Magnetic moments of Hf3TiV8 (R3m)

The starting structure is Materials Project mp-1224470.

Method
VASP relaxed the atoms and the lattice in PBE, with PBE PAW potentials (Ti_pv, V_pv, Hf_pv), a 520 eV cutoff, Gaussian smearing of 0.1 eV and 6×6×6 k-points along the computed cell's own vectors. The spins are collinear and spin–orbit coupling is left out, so no moment has an orbital part. An atom's moment is the part within a sphere round it, so the atoms' moments needn't add up to the cell's.

Computing times, on virtual CPUs of a shared Intel Xeon server
Method | k-points | Work | Runs | Total CPU time
PBE (VASP) | 6×6×6 | 1 cell of 12 atoms, relaxed | 8 | 14 h
A total includes any relaxation, mostly from another method's geometry, and further runs for band edges, spin states, other properties or references, whose cells and meshes can differ.

The PBE formation energy is against the pure elements, each relaxed by the same method, and has no fitted corrections. In a test on known compounds, such values lay typically 0.05 eV per atom from measured enthalpies, and over 0.18 in one case of ten.

Structure
The crystal is trigonal, R3m (No. 160, hexagonal axes), with a = 5.167 Å, c = 24.924 Å. These and the sites are of the conventional cell, and the computed one has 12 atoms.

Element | Site | Position | Spin moment in PBE (μB)
Ti | 3a | 0, 0, 0.1259 | 0.00
V | 9b | 0.0018, 0.5009, 0.0644 | 0.00
V | 9b | 0.3297, 0.1648, 0.2267 | 0.00
V | 3a | 0, 0, 0.8117 | 0.00
V | 3a | 0, 0, 0.3140 | 0.00
Hf | 3a | 0, 0, 0.6247 | 0.00
Hf | 3a | 0, 0, 0.0016 | 0.00
Hf | 3a | 0, 0, 0.4987 | 0.00

Results
Net spin moment of the 12-atom cell: PBE gives 0.06 μB
Formation energy: PBE gives 0.049 eV/atom
Volume: PBE gives 16.01 Å³ per atom

In PBE the state given has no atom with a moment of 0.1 μB or more, and no gap or one of under 0.1 eV. Its spins started with sizes of 2.5 μB on V. The crystal was first relaxed from a start with parallel spins, and two other patterns of signs were then tried at that geometry. Both ended with much the same moments as the first. An order that wasn't tried may lie lower. The relaxation kept the symmetry of the atoms and their starting spins. Any distortions of under 0.02 Å were then averaged out.

As the formation energy is positive, the crystal is unstable against its elements in this method.